TiMoS2TeSe (P3m1)

This crystal was derived from TiMoS2Se2 (P3m1; itself made from MoS2 by substitution) by making a 1 + 1 superlattice of Se and Te (0001) planes.

How was it computed?
r2SCAN+rVV10: meta-GGA DFT (our DFT code), gave the structure
HSE06: hybrid DFT (our DFT code), at the r2SCAN+rVV10 geometry
rVV10: plane-wave DFT (our DFT code), relaxed for itself

Computing times, on virtual CPUs of a shared Intel Xeon server
Method | k-points | One run
r2SCAN+rVV10 (our DFT code) | 13×13×3 | 2.4 min on 2 CPUs
r2SCAN+rVV10 (VASP) | 13×13×3 | not given
rVV10 (our DFT code) | 13×13×3 | 2.1 min on 1 CPU
r2SCAN+rVV10 (VASP, second run) | 13×13×3 | not given
mBEEF (VASP) | 13×13×3 | not given
HSE06 (our DFT code) | 12×12×3 | 9.7 min on 6 CPUs
One run is the wall time to compute the 6-atom cell from scratch, at fixed geometry with those k-points, plus any analysis of its bands, orbitals and charges, which differs between methods.

The formation energy's elemental references include the S8 molecule. HSE06 tends to make a metal's bands too wide and its moments too large, so a GGA is often nearer to measurement. The density of states is a broadened average over interpolated bands, and can be 20% or more from the value at the Fermi level itself.

Where are the atoms?
The crystal is trigonal (P3m1). Its primitive cell in POSCAR format:
TiMoS2TeSe
1.0
3.3832 0 0
-1.6916 2.9299 0
0 0 12.7498
S Ti Te Se Mo
2 1 1 1 1
Direct
0.6667 0.3333 0.3645
0 0 0.8789
0 0 0.2515
0 0 0.6178
0.6667 0.3333 0.1211
0.6667 0.3333 0.7661

What does the calculation predict?
Formation energy (eV/atom): r2SCAN+rVV10 gives −0.970, rVV10 gives −0.830
Volume per atom (Å³): r2SCAN+rVV10 gives 21.06, rVV10 gives 21.63
Density of states within 0.4 eV of E_F (states/eV per atom): r2SCAN+rVV10 gives 0.34, HSE06 gives 0.24, rVV10 gives 0.39

It has no band gap in r2SCAN+rVV10, and the states at the Fermi level are mainly Ti d. It has none in HSE06 either.